Po2S3O (Pn-3m)

Po2S3O was modelled from PoO2 (Fm-3m) by replacing 75% of the O by S in an ordered pattern.

Method
Structure relaxed by r2SCAN in our DFT code. Also run on that structure: LDA (VASP). Relaxed separately: PBEsol (our DFT code).

Computing times, on virtual CPUs of a shared AMD EPYC server
Method | k-points | One run
r2SCAN (our DFT code) | 6×6×6 | 77 s on 1 CPU
r2SCAN (VASP) | 6×6×6 | not given
PBEsol (our DFT code) | 6×6×6 | 61 s on 1 CPU
LDA (VASP) | 6×6×6 | not given
rSCAN (VASP) | 6×6×6 | not given
v2-sregTM (VASP) | 6×6×6 | not given
One run is the wall time to compute the 12-atom cell from scratch, at fixed geometry with those k-points, plus any analysis of its bands, orbitals and charges, which differs between methods.

The formation energy's elemental references include the S8 molecule. Spin-orbit coupling splits the 6p bands of Po by 2 eV or more, so the gaps, masses and densities of states of a method without it are rough. The density of states is a broadened average over interpolated bands, and can be 20% or more from the value at the Fermi level itself.

Properties
Property | r2SCAN | PBEsol | LDA
Formation energy (eV/atom) | 0.138 | 0.057 | n/a
Volume per atom (Å³) | 21.94 | 21.51 | n/a
Density of states within 0.4 eV of E_F (states/eV per atom) | 0.28 | 0.31 | 0.33

It has no band gap in r2SCAN, and the states at the Fermi level are mainly S p and O p.

Stability
At 0 K, PBEsol finds it unstable, with imaginary vibration at the zone centre (down to 189i cm⁻¹). In r2SCAN it is unstable against its elements.

Structure
The crystal is cubic (Pn-3m). Its primitive cell in extended XYZ format, in Å:
12
Lattice="0 -6.4096 0 0 0 6.4096 -6.4096 0 0" pbc="T T T"
S -4.807 -4.807 1.602
S -1.602 -4.807 4.807
S -1.602 -1.602 1.602
S -1.602 -1.602 4.807
S -4.807 -1.602 1.602
S -4.807 -4.807 4.807
O -4.807 -1.602 4.807
O -1.602 -4.807 1.602
Po 0 0 0
Po -3.205 0 3.205
Po -3.205 -3.205 0
Po 0 -3.205 3.205